Relaxed structures: LaVO3

Shear strain was applied to LaVO3 between [11-20] and [1-100]. The strain is the decrease of the right angle between them, in hundredths of a radian. Only the atoms relaxed in the strained cells.

LaVO3 (R-3c), +3% shear strain between [11-20] and [1-100], spin-polarized, relaxed in PBEsol (VASP):
{"group": "P-1", "cell": {"a": 5.418, "b": 5.443, "c": 5.467, "alpha": 61.86, "beta": 61.14, "gamma": 60.41}, "sites": [["La", "2i", 0.2476, 0.2448, 0.2579], ["O", "2i", 0.1886, 0.3096, 0.7182], ["O", "2i", 0.2314, 0.7998, 0.7004], ["O", "2i", 0.3276, 0.7626, 0.1746], ["V", "1a", 0, 0, 0], ["V", "1h", 0.5, 0.5, 0.5]]}
